Crystal record: In4O5Te (C2/m)

In4O5Te was modelled from Bi4S5Te (C2/m) by replacing Bi by In, then replacing S by O.

Method
r2SCAN: meta-GGA DFT, gave the structure
HSE06: hybrid DFT, relaxed for itself
PBEsol: plane-wave DFT, relaxed for itself
MACE-MPA-0: machine-learned potential, relaxed for itself

Computing times, on virtual CPUs of a shared AMD EPYC server
Method | k-points | One run
r2SCAN | 9×5×9 | 1.7 min on 1 CPU
PBEsol | 9×5×9 | 64 s on 1 CPU
r2SCAN+rVV10 | 9×5×9 | 81 s on 1 CPU
HSE06 | 9×5×9 | 60 s on 8 CPUs
MACE-MPA-0 | n/a | under 1 s on 1 CPU
One run is the wall time to compute the 10-atom cell from scratch, at fixed geometry with those k-points, plus any analysis of its bands, orbitals and charges, which differs between methods.

An atom moved by 1.1 Å as the cell relaxed, so its bonds may not be those that it was built with. The cell's proportions changed by 26% as it relaxed. A machine-learned potential finds that this structure, once disturbed, distorts and gains at least 191 meV per atom. HSE06 tends to make a metal's bands too wide and its moments too large, so a GGA is often nearer to measurement. The density of states is a broadened average over interpolated bands, and can be 20% or more from the value at the Fermi level itself.

Structure
Monoclinic, C2/m (No. 12), with a = 13.257 Å, b = 3.539 Å, c = 7.978 Å, β = 112.6°
O 2c (0, 0, 1/2), 4i (0.3260, 0, 0.179), 4i (0.3352, 0, 0.607)
Te 2a (0, 0, 0)
In 4i (0.2242, 0, 0.304), 4i (0.4875, 0, 0.308)

Stability
At 0 K, r2SCAN finds it unstable, with imaginary vibration at the zone centre (down to 84i cm⁻¹).

Properties
Property | r2SCAN | HSE06 | PBEsol | MACE-MPA-0
Formation energy (eV/atom) | −1.178 | −0.993 | −1.028 | −1.150
Volume per atom (Å³) | 17.27 | 17.31 | 17.07 | 18.18
Density of states at E_F (states/eV per atom) | 0.09 | 0.08 | 0.08 | n/a
Highest phonon at Γ (cm⁻¹) | 716 | 740 | 680 | 654

It has no band gap in r2SCAN, and the states at the Fermi level are mainly Te p, In s and O p. It has none in HSE06 either.